Relaxed structures from a DFT study of Ru on Li's site in LiNbO3 (R3c)

They can include metastable forms and reference structures, such as a clean host or a free molecule. Learned potentials proposed many of the starting structures, and made any amorphous part.

A periodic cell (Li37Nb38O114Ru, charge +1), relaxed in r2SCAN:
190
Lattice="7.7065 10.3818 4.6279 12.8441 -1.4831 -4.6279 -5.1376 11.8649 -4.6279" pbc="T T T"
Ru 7.702 10.385 -8.947
O 8.504 8.967 -7.637
O 6.079 10.394 -7.629
O 8.535 11.783 -7.634
Li 5.107 8.851 -6.9
Li 10.333 8.894 -6.905
Li 7.686 13.397 -6.901
Nb 10.273 5.942 -6.236
Nb 2.582 10.385 -6.239
Nb 7.708 10.381 -6.155
Nb 10.271 14.824 -6.235
O 12.153 3.024 -5.364
O 9.279 4.578 -5.366
O 6.818 5.753 -5.36
O 11.947 5.756 -5.361
O 4.463 7.471 -5.362
O 9.599 7.485 -5.357
O 1.579 9.027 -5.363
O 11.851 9.027 -5.362
O -0.892 10.213 -5.361
O 4.252 10.193 -5.354
O 1.895 11.925 -5.367
O 12.161 11.928 -5.362
O 4.142 13.466 -5.362
O 9.271 13.468 -5.356
O 6.809 14.648 -5.361
O 11.948 14.646 -5.365
O 9.594 16.368 -5.362
O 11.856 17.911 -5.364
O 6.734 8.998 -5.319
O 9.394 10.229 -5.321
O 6.997 11.918 -5.322
Li 10.271 2.969 -4.624
Li 2.574 7.423 -4.621
Li 7.719 7.401 -4.6
Li 12.839 7.417 -4.62
Li 0.006 11.87 -4.625
Li 5.121 11.864 -4.601
Li 10.285 11.882 -4.601
Li 7.71 16.309 -4.62
Li 12.845 16.31 -4.624
Nb 10.297 -0.009 -3.956
Nb -2.579 13.342 -3.953
Nb 15.411 17.81 -3.954
Nb 7.71 4.446 -3.92
Nb 12.844 4.455 -3.922
Nb 0.008 8.899 -3.924
Nb 5.139 8.894 -3.904
Nb 10.281 8.901 -3.904
Nb 2.567 13.348 -3.921
Nb 7.703 13.351 -3.905
Nb 12.847 13.35 -3.919
Nb 10.272 17.794 -3.922
O 8.632 -0.191 -3.059
O 8.708 3.076 -3.055
O 0.881 13.168 -3.055
O -1.904 14.869 -3.056
O 13.534 14.9 -3.054
O 16.399 16.465 -3.056
O 5.821 1.539 -3.04
O 10.972 1.506 -3.048
O 3.563 3.095 -3.048
O 13.836 3.092 -3.048
O 6.033 4.265 -3.043
O 11.168 4.256 -3.05
O 3.257 5.992 -3.045
O 8.394 5.984 -3.044
O 13.527 5.99 -3.047
O 0.995 7.539 -3.048
O 6.128 7.527 -3.034
O 11.272 7.532 -3.042
O -1.669 8.718 -3.049
O 3.457 8.719 -3.043
O 8.605 8.715 -3.037
O 13.734 8.722 -3.046
O 0.674 10.448 -3.049
O 5.817 10.437 -3.036
O 10.969 10.441 -3.035
O 16.091 10.437 -3.048
O -1.608 11.993 -3.049
O 3.556 11.987 -3.045
O 8.701 11.992 -3.037
O 13.841 11.99 -3.042
O 6.025 13.175 -3.035
O 11.172 13.174 -3.045
O 16.308 13.169 -3.04
O 3.248 14.889 -3.042
O 8.393 14.893 -3.042
O 0.992 16.437 -3.039
O 6.132 16.431 -3.045
O 11.279 16.44 -3.049
O 3.467 17.613 -3.049
O 8.6 17.616 -3.048
O 13.758 17.642 -3.049
O 10.957 19.332 -3.046
Li 7.716 1.474 -2.313
Li -0.004 5.95 -2.309
Li 5.141 5.927 -2.297
Li 10.28 5.927 -2.309
Li 15.403 5.92 -2.308
Li 2.564 10.382 -2.31
Li 7.708 10.382 -2.301
Li 12.849 10.386 -2.297
Li -0.007 14.83 -2.309
Li 5.134 14.833 -2.298
Li 10.279 14.836 -2.31
Li 15.418 14.839 -2.309
Li 7.724 19.279 -2.308
Nb 0.03 3.019 -1.656
Nb 17.925 7.415 -1.653
Nb 5.165 20.719 -1.652
Nb 5.14 2.966 -1.609
Nb 10.27 2.961 -1.611
Nb 2.568 7.418 -1.605
Nb 7.706 7.413 -1.602
Nb 12.845 7.415 -1.605
Nb -0.001 11.874 -1.611
Nb 5.136 11.868 -1.602
Nb 10.279 11.866 -1.602
Nb 15.416 11.865 -1.606
Nb 2.568 16.314 -1.608
Nb 7.709 16.316 -1.606
Nb 12.854 16.312 -1.611
O 1.686 2.785 -0.761
O 17.297 8.968 -0.764
O 4.133 19.396 -0.764
O 1.812 0.024 -0.742
O 4.125 1.596 -0.737
O 6.808 2.788 -0.728
O 4.454 4.502 -0.727
O 9.591 4.5 -0.732
O 6.713 6.05 -0.726
O 11.856 6.046 -0.734
O 1.571 6.05 -0.737
O 4.24 7.237 -0.723
O 9.385 7.229 -0.729
O 14.526 7.236 -0.735
O 1.877 8.957 -0.736
O 7.026 8.957 -0.736
O 12.164 8.953 -0.725
O 4.136 10.506 -0.731
O 9.282 10.505 -0.736
O 14.425 10.505 -0.726
O 19.62 10.461 -0.749
O 1.672 11.693 -0.731
O 6.812 11.686 -0.735
O 11.955 11.688 -0.724
O 17.105 11.675 -0.731
O 4.453 13.41 -0.727
O 9.599 13.413 -0.732
O 14.735 13.402 -0.73
O 1.579 14.958 -0.729
O 6.716 14.958 -0.725
O 11.858 14.953 -0.732
O 4.241 16.141 -0.725
O 9.387 16.145 -0.733
O 1.888 17.876 -0.736
O 7.024 17.863 -0.737
O 1.677 20.664 -0.741
Li 2.568 4.45 0.012
Li 7.704 4.447 0.012
Li 5.14 8.903 -0.006
Li 10.272 8.899 -0.006
Li 15.418 8.899 0.012
Li 7.709 13.347 -0.008
Li 12.851 13.346 0.011
Li 2.57 13.354 0.013
Li 5.139 17.803 0.01
Nb 5.139 5.931 0.707
Nb 10.276 5.913 0.692
Nb 2.552 10.394 0.691
Nb 7.707 10.383 0.706
Nb 12.848 10.383 0.707
Nb 5.136 14.833 0.707
Nb 10.296 14.842 0.689
O 3.461 5.745 1.582
O 5.826 7.474 1.591
O 10.969 7.465 1.576
O 3.548 9.014 1.573
O 8.701 9.013 1.564
O 13.844 9.024 1.582
O 6.022 10.204 1.563
O 11.165 10.205 1.59
O 8.397 11.928 1.564
O 6.13 13.466 1.589
O 8.602 14.666 1.573
O 5.816 16.377 1.582
Li 7.731 7.412 2.289
Li 5.127 11.848 2.29
Li 10.27 11.886 2.288

A periodic cell (Li37Nb38O114Ru, charge +3, atomic moments summing to 1.9 μB), relaxed in r2SCAN:
190
Lattice="7.7065 10.3818 4.6279 12.8441 -1.4831 -4.6279 -5.1376 11.8649 -4.6279" pbc="T T T"
Ru 7.673 10.375 -9.084
O 8.381 8.975 -7.788
O 6.146 10.5 -7.781
O 8.552 11.63 -7.835
Li 5.12 8.889 -6.963
Li 10.282 8.886 -6.971
Li 7.71 13.354 -6.967
Nb 10.304 5.935 -6.232
Nb 2.563 10.358 -6.234
Nb 7.697 10.362 -6.172
Nb 10.256 14.845 -6.234
O 12.157 3.013 -5.371
O 9.278 4.577 -5.369
O 6.81 5.745 -5.375
O 11.959 5.753 -5.356
O 4.454 7.476 -5.381
O 9.584 7.484 -5.4
O 1.57 9.018 -5.357
O 6.724 8.988 -5.379
O 11.845 9.02 -5.383
O -0.909 10.214 -5.368
O 4.262 10.199 -5.399
O 9.387 10.219 -5.394
O 1.898 11.923 -5.373
O 7.004 11.911 -5.394
O 12.167 11.923 -5.379
O 9.27 13.45 -5.404
O 4.138 13.476 -5.375
O 6.815 14.645 -5.381
O 11.944 14.643 -5.373
O 9.593 16.376 -5.358
O 11.872 17.929 -5.37
Li 0.037 11.839 -4.65
Li 10.279 3.004 -4.649
Li 2.564 7.412 -4.627
Li 7.711 7.396 -4.622
Li 12.847 7.416 -4.627
Li 5.124 11.866 -4.631
Li 10.282 11.871 -4.631
Li 7.703 16.315 -4.627
Li 12.814 16.301 -4.649
Nb 10.165 0.114 -4.004
Nb -2.412 13.382 -4.024
Nb 15.389 17.642 -3.989
Nb 12.853 4.445 -3.918
Nb 7.732 4.455 -3.942
Nb -0.009 8.888 -3.921
Nb 5.116 8.892 -3.922
Nb 10.284 8.882 -3.927
Nb 2.563 13.326 -3.94
Nb 7.712 13.362 -3.928
Nb 12.826 13.365 -3.942
Nb 10.267 17.807 -3.918
O 8.595 -0.151 -3.053
O 5.817 1.541 -3.061
O 10.973 1.534 -3.074
O 3.555 3.089 -3.063
O 8.702 3.078 -3.071
O 13.853 3.071 -3.065
O 6.024 4.268 -3.056
O 11.168 4.26 -3.061
O 3.248 5.991 -3.056
O 8.39 5.985 -3.059
O 6.126 7.538 -3.063
O 11.274 7.528 -3.057
O -1.7 8.707 -3.066
O 3.447 8.717 -3.055
O 8.598 8.714 -3.073
O 13.736 8.718 -3.06
O 0.671 10.443 -3.063
O 5.815 10.437 -3.072
O 10.954 10.435 -3.071
O 16.097 10.432 -3.065
O -1.594 11.979 -3.072
O 3.556 11.986 -3.06
O 8.7 11.985 -3.074
O 13.841 11.982 -3.06
O 0.881 13.169 -3.074
O 6.032 13.164 -3.071
O 11.169 13.171 -3.062
O 16.305 13.165 -3.062
O -1.876 14.868 -3.052
O 3.247 14.895 -3.053
O 8.393 14.895 -3.058
O 13.531 14.895 -3.071
O 0.992 16.44 -3.058
O 6.133 16.436 -3.058
O 11.276 16.443 -3.064
O 3.464 17.618 -3.065
O 13.74 17.632 -3.074
O 10.96 19.361 -3.067
O 13.528 5.982 -3.049
O 0.984 7.538 -3.048
O 16.386 16.405 -3.047
O 8.602 17.625 -3.049
Li 7.688 1.498 -2.297
Li -0.001 5.949 -2.323
Li 5.138 5.95 -2.315
Li 10.278 5.932 -2.321
Li 15.392 5.915 -2.322
Li 2.565 10.378 -2.329
Li 7.705 10.38 -2.329
Li 12.827 10.376 -2.319
Li 0.019 14.838 -2.3
Li 5.149 14.821 -2.321
Li 10.274 14.834 -2.326
Li 15.406 14.801 -2.294
Li 7.716 19.277 -2.319
Nb 0.051 3.036 -1.684
Nb 5.17 3.02 -1.666
Nb 17.866 7.432 -1.709
Nb 15.355 11.867 -1.66
Nb 2.594 16.272 -1.657
Nb 5.162 20.706 -1.673
Nb 10.277 2.967 -1.618
Nb 2.564 7.411 -1.608
Nb 7.704 7.423 -1.619
Nb 12.847 7.411 -1.609
Nb -0.01 11.863 -1.627
Nb 5.145 11.863 -1.623
Nb 10.268 11.858 -1.623
Nb 7.704 16.316 -1.61
Nb 12.845 16.319 -1.623
O 1.779 0.035 -0.761
O 4.132 1.57 -0.78
O 1.683 2.793 -0.758
O 14.533 7.227 -0.751
O 7.022 8.961 -0.755
O 17.299 8.965 -0.759
O 19.637 10.434 -0.765
O 9.278 10.499 -0.754
O 6.816 11.685 -0.755
O 17.117 11.69 -0.78
O 1.871 17.894 -0.778
O 4.128 19.4 -0.763
O 6.799 2.788 -0.746
O 4.449 4.495 -0.734
O 9.588 4.507 -0.742
O 1.562 6.048 -0.746
O 6.701 6.06 -0.744
O 11.852 6.05 -0.741
O 4.238 7.236 -0.728
O 9.381 7.232 -0.745
O 1.881 8.958 -0.743
O 12.166 8.952 -0.735
O 4.139 10.506 -0.747
O 14.432 10.5 -0.74
O 1.677 11.694 -0.744
O 11.95 11.673 -0.75
O 4.465 13.412 -0.749
O 9.598 13.406 -0.749
O 14.734 13.395 -0.747
O 11.853 14.949 -0.744
O 1.579 14.967 -0.747
O 6.712 14.957 -0.734
O 4.237 16.149 -0.736
O 9.384 16.137 -0.744
O 7.026 17.868 -0.747
O 1.707 20.745 -0.73
Li 2.563 4.478 -0.001
Li 7.695 4.458 -0.016
Li 5.145 8.908 -0.043
Li 10.268 8.899 -0.031
Li 15.39 8.881 0
Li 7.71 13.34 -0.037
Li 12.842 13.332 -0.021
Li 2.581 13.361 -0.021
Li 5.166 17.791 -0.008
Nb 5.143 5.941 0.704
Nb 10.271 5.911 0.677
Nb 2.535 10.416 0.657
Nb 7.707 10.383 0.686
Nb 12.837 10.38 0.699
Nb 5.14 14.824 0.701
Nb 10.304 14.839 0.668
O 3.463 5.741 1.579
O 5.834 7.48 1.598
O 10.959 7.472 1.577
O 3.55 9.015 1.569
O 8.696 9.014 1.554
O 13.844 9.026 1.578
O 6.022 10.205 1.551
O 11.161 10.205 1.583
O 8.393 11.926 1.551
O 6.129 13.463 1.586
O 8.597 14.657 1.565
O 5.813 16.374 1.579
Li 7.732 7.414 2.233
Li 5.135 11.855 2.23
Li 10.262 11.871 2.228

A periodic cell (Li37Nb38O114Ru, charge -1), relaxed in r2SCAN:
190
Lattice="7.7065 10.3818 4.6279 12.8441 -1.4831 -4.6279 -5.1376 11.8649 -4.6279" pbc="T T T"
O 8.429 8.921 -7.604
O 6.072 10.475 -7.574
O 8.609 11.746 -7.582
Li 5.124 8.87 -6.917
Li 10.296 8.898 -6.93
Li 7.694 13.366 -6.908
Nb 7.706 10.375 -6.254
Nb 10.27 5.929 -6.246
Nb 2.577 10.395 -6.24
Nb 10.286 14.819 -6.234
O 12.19 3.024 -5.357
O 9.27 4.546 -5.387
O 6.812 5.756 -5.386
O 11.937 5.752 -5.361
O 4.457 7.477 -5.374
O 1.546 9.031 -5.392
O 11.863 9.016 -5.369
O 12.155 11.922 -5.362
O 6.818 14.629 -5.355
O 11.964 14.661 -5.359
O 9.604 16.376 -5.363
O 11.894 17.913 -5.351
O 9.594 7.457 -5.347
O 6.728 9.012 -5.337
O -0.985 10.17 -5.348
O 4.234 10.2 -5.339
O 9.383 10.195 -5.347
O 1.866 11.917 -5.349
O 7.028 11.901 -5.325
O 4.147 13.436 -5.342
O 9.296 13.47 -5.341
Li -0.065 11.846 -4.662
Li 10.297 2.942 -4.633
Li 2.531 7.444 -4.628
Li 7.709 7.399 -4.638
Li 12.846 7.398 -4.63
Li 5.143 11.846 -4.589
Li 10.275 11.851 -4.632
Li 7.723 16.277 -4.62
Li 12.864 16.312 -4.62
Nb 7.702 4.409 -3.952
Nb -0.079 8.987 -4.006
Nb 10.291 -0.04 -3.877
Nb 12.823 4.402 -3.948
Nb 5.154 8.887 -3.922
Nb 10.278 8.901 -3.93
Nb 2.575 13.316 -3.904
Nb 7.708 13.328 -3.917
Nb 12.856 13.341 -3.937
Nb -2.603 13.355 -3.878
Nb 10.264 17.794 -3.923
Nb 15.437 17.842 -3.924
O 3.581 3.105 -3.056
O 6.032 4.269 -3.056
O 3.251 5.994 -3.064
O 8.377 5.978 -3.105
O 13.521 5.982 -3.072
O 6.134 7.509 -3.051
O 11.283 7.536 -3.055
O 1.001 7.595 -3.066
O 10.979 10.437 -3.055
O 0.671 10.467 -3.056
O 13.819 11.97 -3.062
O 11.163 13.178 -3.05
O 16.306 13.153 -3.05
O 8.4 14.877 -3.053
O 13.534 14.885 -3.058
O 0.987 16.448 -3.05
O 6.134 16.392 -3.065
O 11.273 16.432 -3.06
O 16.408 16.436 -3.075
O 3.477 17.565 -3.06
O 13.742 17.625 -3.077
O 8.55 -0.182 -3.047
O 5.803 1.519 -3.043
O 10.947 1.519 -3.008
O 8.687 3.074 -3.038
O 13.835 3.091 -3.025
O 11.157 4.25 -3.045
O -1.696 8.702 -3.041
O 3.48 8.732 -3.048
O 8.614 8.717 -3.037
O 13.761 8.712 -3.049
O 5.838 10.428 -3.036
O 16.101 10.443 -3.035
O -1.579 12.006 -3.026
O 3.571 11.97 -3.024
O 8.709 11.969 -3.043
O 0.894 13.183 -3.027
O 6.042 13.15 -3.015
O -1.866 14.916 -3.036
O 3.25 14.865 -3.036
O 8.601 17.61 -3.04
O 10.954 19.329 -3.042
Li 7.694 1.467 -2.306
Li 5.119 5.928 -2.304
Li 10.269 5.913 -2.34
Li 15.407 5.925 -2.327
Li 0.003 5.955 -2.326
Li 2.569 10.378 -2.321
Li 7.721 10.365 -2.333
Li 12.851 10.353 -2.305
Li 0.002 14.84 -2.319
Li 5.127 14.804 -2.3
Li 10.274 14.848 -2.318
Li 15.419 14.835 -2.333
Li 7.693 19.297 -2.277
Nb 2.513 7.428 -1.651
Nb 0.064 2.928 -1.634
Nb 10.27 2.935 -1.598
Nb 5.159 2.967 -1.595
Nb 7.724 7.347 -1.643
Nb 12.86 7.363 -1.633
Nb 17.953 7.429 -1.617
Nb 5.194 11.834 -1.572
Nb 0.009 11.865 -1.615
Nb 10.311 11.895 -1.633
Nb 15.4 11.86 -1.602
Nb 2.567 16.312 -1.608
Nb 7.694 16.298 -1.609
Nb 12.848 16.316 -1.626
O 9.442 7.113 -0.872
O 4.223 7.214 -0.758
O 14.549 7.223 -0.753
O 12.185 8.929 -0.76
O 9.351 10.474 -0.759
O 1.88 17.856 -0.754
O 4.097 19.392 -0.785
O 1.748 20.648 -0.763
O 1.932 0.132 -0.698
O 4.155 1.629 -0.719
O 1.688 2.841 -0.67
O 6.833 2.783 -0.734
O 4.459 4.51 -0.736
O 9.585 4.462 -0.724
O 6.733 6.02 -0.733
O 11.887 6.009 -0.736
O 1.574 6.06 -0.739
O 7.004 8.891 -0.744
O 17.278 8.943 -0.7
O 1.896 8.973 -0.727
O 4.173 10.481 -0.712
O 14.396 10.489 -0.742
O 19.384 10.636 -0.684
O 6.851 11.622 -0.685
O 1.694 11.692 -0.726
O 11.965 11.699 -0.741
O 17.011 11.709 -0.675
O 4.472 13.376 -0.721
O 9.582 13.39 -0.725
O 14.687 13.413 -0.75
O 1.573 14.938 -0.734
O 6.713 14.923 -0.738
O 11.845 14.954 -0.749
O 4.242 16.115 -0.726
O 9.38 16.124 -0.741
O 7.003 17.81 -0.72
Li 10.322 8.788 -0.171
Li 7.715 4.425 0.029
Li 2.586 4.472 0.023
Li 5.119 8.843 -0.046
Li 15.4 8.902 0.021
Li 7.697 13.314 0.01
Li 2.584 13.351 0.004
Li 12.829 13.354 0.024
Li 5.114 17.799 -0.005
Nb 7.873 10.186 0.626
Nb 5.121 5.944 0.689
Nb 10.294 5.911 0.697
Nb 2.571 10.396 0.693
Nb 12.84 10.357 0.694
Nb 5.149 14.81 0.711
Nb 10.28 14.838 0.699
O 8.849 8.57 1.167
O 11.138 10.191 1.546
O 3.457 5.768 1.582
O 11.034 7.401 1.583
O 5.821 7.489 1.561
O 3.602 9.038 1.587
O 13.818 9.007 1.577
O 6.166 13.445 1.565
O 8.602 14.653 1.586
O 5.824 16.349 1.585
O 6.139 10.254 1.704
O 8.564 11.901 1.655
Li 7.691 7.301 2.251
Li 5.122 11.91 2.333
Li 10.419 11.891 2.343
Nb 10.082 8.895 2.83
Ru 7.838 10.486 3.005

A periodic cell (Li37Nb38O114Ru, charge +2, atomic moments summing to 1 μB), relaxed in r2SCAN:
190
Lattice="7.7065 10.3818 4.6279 12.8441 -1.4831 -4.6279 -5.1376 11.8649 -4.6279" pbc="T T T"
Ru 7.682 10.346 -9.026
O 8.571 11.685 -7.78
O 8.448 8.943 -7.7
O 6.127 10.468 -7.742
Li 7.715 13.361 -6.952
Li 5.125 8.889 -6.936
Li 10.313 8.894 -6.943
Nb 10.293 5.94 -6.233
Nb 2.572 10.369 -6.231
Nb 7.728 10.368 -6.186
Nb 10.265 14.85 -6.227
O 12.162 3.012 -5.363
O 9.277 4.579 -5.368
O 6.815 5.75 -5.366
O 11.955 5.753 -5.356
O 4.465 7.483 -5.376
O 9.596 7.486 -5.38
O 1.579 9.021 -5.356
O 6.742 9.006 -5.359
O 11.854 9.022 -5.373
O -0.898 10.216 -5.364
O 4.265 10.202 -5.386
O 9.403 10.232 -5.356
O 1.9 11.925 -5.37
O 7.021 11.912 -5.382
O 12.172 11.926 -5.368
O 4.143 13.475 -5.371
O 9.28 13.459 -5.389
O 6.819 14.646 -5.377
O 11.95 14.65 -5.364
O 9.587 16.378 -5.354
O 11.861 17.917 -5.368
Li 10.278 2.997 -4.64
Li 2.575 7.416 -4.625
Li 7.718 7.403 -4.616
Li 12.85 7.415 -4.623
Li 0.031 11.851 -4.637
Li 5.136 11.868 -4.628
Li 10.292 11.88 -4.614
Li 7.703 16.315 -4.62
Li 12.832 16.308 -4.636
Nb 10.206 0.08 -3.992
Nb -2.452 13.385 -3.985
Nb 15.398 17.718 -3.968
Nb 12.854 4.447 -3.92
Nb 7.723 4.454 -3.933
Nb 0 8.893 -3.919
Nb 5.132 8.898 -3.92
Nb 10.288 8.891 -3.916
Nb 2.573 13.339 -3.928
Nb 7.715 13.356 -3.925
Nb 12.838 13.36 -3.931
Nb 10.275 17.807 -3.916
O 8.608 -0.161 -3.056
O 10.973 1.526 -3.061
O 3.562 3.091 -3.06
O 8.707 3.081 -3.064
O 13.855 3.078 -3.059
O 11.17 4.262 -3.056
O 3.255 5.994 -3.052
O 8.392 5.987 -3.054
O 6.132 7.537 -3.053
O -1.685 8.713 -3.057
O 3.458 8.72 -3.051
O 8.607 8.716 -3.056
O 13.741 8.72 -3.05
O 0.681 10.443 -3.054
O 5.824 10.441 -3.06
O 10.968 10.436 -3.05
O 16.102 10.436 -3.054
O -1.581 11.99 -3.058
O 3.563 11.986 -3.056
O 8.707 11.989 -3.061
O 13.845 11.984 -3.051
O 0.89 13.17 -3.062
O 6.035 13.169 -3.063
O 11.174 13.172 -3.056
O 16.308 13.167 -3.054
O 3.253 14.896 -3.05
O 8.395 14.895 -3.054
O 13.534 14.898 -3.061
O 0.995 16.437 -3.051
O 6.135 16.435 -3.053
O 11.277 16.442 -3.055
O 16.389 16.427 -3.055
O 3.465 17.622 -3.055
O 13.744 17.64 -3.065
O 10.964 19.355 -3.056
O 5.82 1.538 -3.05
O 6.029 4.265 -3.046
O 13.531 5.985 -3.045
O 0.991 7.537 -3.047
O 11.28 7.53 -3.049
O -1.866 14.876 -3.043
O 8.604 17.625 -3.046
Li 7.7 1.492 -2.299
Li 0 5.943 -2.314
Li 5.141 5.943 -2.311
Li 10.281 5.933 -2.316
Li 15.4 5.922 -2.318
Li 2.573 10.38 -2.32
Li 7.712 10.382 -2.316
Li 12.84 10.38 -2.308
Li 0.025 14.837 -2.292
Li 5.147 14.826 -2.314
Li 10.278 14.834 -2.317
Li 15.413 14.819 -2.302
Li 7.722 19.278 -2.312
Nb 0.035 3.003 -1.65
Nb 17.902 7.425 -1.671
Nb 5.162 20.718 -1.656
Nb 5.158 2.999 -1.644
Nb 10.279 2.969 -1.614
Nb 2.57 7.415 -1.606
Nb 7.706 7.419 -1.612
Nb 12.849 7.413 -1.604
Nb 0.001 11.867 -1.617
Nb 5.148 11.866 -1.615
Nb 10.274 11.861 -1.613
Nb 15.376 11.868 -1.641
Nb 2.586 16.296 -1.63
Nb 7.709 16.317 -1.608
Nb 12.847 16.317 -1.615
O 4.122 1.576 -0.764
O 1.693 2.787 -0.761
O 17.285 8.962 -0.759
O 19.599 10.454 -0.768
O 17.108 11.692 -0.756
O 1.881 17.875 -0.752
O 4.135 19.397 -0.764
O 1.691 20.675 -0.765
O 1.781 0.007 -0.718
O 6.8 2.789 -0.737
O 4.449 4.496 -0.732
O 9.591 4.506 -0.735
O 1.568 6.053 -0.741
O 6.707 6.055 -0.738
O 11.855 6.051 -0.735
O 4.244 7.235 -0.728
O 9.385 7.231 -0.738
O 14.532 7.233 -0.741
O 1.886 8.959 -0.738
O 7.025 8.96 -0.747
O 12.165 8.953 -0.726
O 4.146 10.508 -0.742
O 9.283 10.501 -0.747
O 14.428 10.505 -0.733
O 1.685 11.693 -0.735
O 6.822 11.688 -0.747
O 11.955 11.679 -0.736
O 4.466 13.413 -0.742
O 9.6 13.41 -0.741
O 14.731 13.399 -0.739
O 1.583 14.961 -0.739
O 6.718 14.957 -0.732
O 11.857 14.954 -0.737
O 4.245 16.145 -0.734
O 9.389 16.14 -0.739
O 7.029 17.866 -0.741
Li 2.564 4.474 0.001
Li 7.7 4.454 -0.001
Li 5.146 8.907 -0.027
Li 10.267 8.899 -0.019
Li 15.398 8.891 0.007
Li 7.713 13.344 -0.018
Li 12.842 13.34 -0.007
Li 2.583 13.36 -0.008
Li 5.156 17.795 0
Nb 5.143 5.937 0.707
Nb 10.273 5.917 0.689
Nb 2.553 10.404 0.679
Nb 7.707 10.382 0.697
Nb 12.839 10.38 0.705
Nb 5.143 14.829 0.703
Nb 10.289 14.84 0.686
O 3.463 5.744 1.581
O 5.828 7.473 1.592
O 10.964 7.47 1.584
O 3.562 9.015 1.569
O 8.704 9.016 1.558
O 13.847 9.026 1.58
O 6.026 10.206 1.557
O 11.163 10.209 1.594
O 8.398 11.924 1.563
O 6.136 13.47 1.585
O 8.601 14.656 1.576
O 5.816 16.376 1.581
Li 10.269 11.886 2.247
Li 7.724 7.422 2.27
Li 5.149 11.858 2.265
